Relaxed structures: Se

In pure Se, one Se atom in 32 was replaced by S or Cl. All runs used one cell of 32 atoms, in which the atoms and the lattice relaxed.

Se (Pbam), relaxed in PBE (VASP):
{"group": "Pbam", "cell": {"a": 4.506, "b": 8.558, "c": 2.738}, "sites": [["Se", "4h", 0.1546, 0.6142, 0.5]]}

S substituting for Se in Se (Pbam), 1 in 32, relaxed in PBE (VASP):
32
Lattice="-5.4618 -0.0044 -8.6119 5.4618 -0.0044 -8.6119 5.4618 -9.0368 -0.0051" pbc="T T T"
Se 4.101 -7.259 -14.909
Se 1.365 -2.721 -14.897
Se 4.108 -8.597 -12.922
Se 6.827 -8.616 -12.934
Se 1.365 -4.073 -12.915
Se 4.093 -4.073 -12.912
Se 1.365 -6.328 -10.615
Se 4.119 -6.297 -10.608
Se -1.365 -1.804 -10.596
Se 1.365 -1.792 -10.605
Se 4.096 -1.804 -10.596
S 6.827 -6.215 -10.526
Se 6.827 -5.007 -8.658
Se -1.353 -4.97 -8.616
Se 1.365 -4.974 -8.613
Se 4.084 -4.97 -8.616
Se -4.096 -0.468 -8.604
Se -1.363 -0.464 -8.607
Se 1.365 -0.465 -8.607
Se 4.094 -0.464 -8.607
Se 1.365 -7.264 -6.3
Se 4.092 -7.255 -6.297
Se 6.827 -7.255 -6.297
Se -1.372 -2.725 -6.29
Se 1.365 -2.745 -6.291
Se 4.103 -2.725 -6.29
Se 4.085 -8.593 -4.31
Se 6.827 -8.574 -4.295
Se 1.365 -4.067 -4.301
Se 4.099 -4.068 -4.3
Se 4.074 -6.293 -1.996
Se 1.365 -1.806 -1.982

Cl substituting for Se in Se (Pbam), 1 in 32, relaxed in PBE (VASP) (doubtful):
32
Lattice="-5.5028 0.0159 -8.5523 5.5028 0.0159 -8.5523 5.5028 -9.0734 0.0165" pbc="T T T"
Se 1.376 -2.961 -14.964
Se 4.135 -7.266 -14.776
Se 6.879 -8.757 -12.882
Se 1.376 -4.191 -12.852
Se 4.139 -8.679 -12.846
Se 4.141 -4.11 -12.8
Se 1.376 -6.262 -10.485
Se 3.986 -6.206 -10.48
Cl 6.879 -6.083 -10.458
Se -1.374 -1.797 -10.539
Se 1.376 -1.798 -10.53
Se 4.125 -1.797 -10.539
Se -4.127 -0.372 -8.622
Se -1.379 -0.425 -8.572
Se 1.376 -0.438 -8.562
Se 4.13 -0.425 -8.572
Se -1.3 -4.915 -8.499
Se 1.376 -4.905 -8.473
Se 4.051 -4.915 -8.499
Se 6.879 -4.636 -8.294
Se 1.376 -7.342 -6.242
Se 4.12 -7.282 -6.223
Se 6.879 -7.254 -6.229
Se -1.316 -2.755 -6.239
Se 1.376 -2.758 -6.232
Se 4.067 -2.755 -6.239
Se 4.115 -8.695 -4.293
Se 6.879 -8.643 -4.283
Se 1.376 -4.11 -4.261
Se 4.114 -4.126 -4.247
Se 1.376 -1.791 -2.013
Se 4.268 -6.221 -1.928
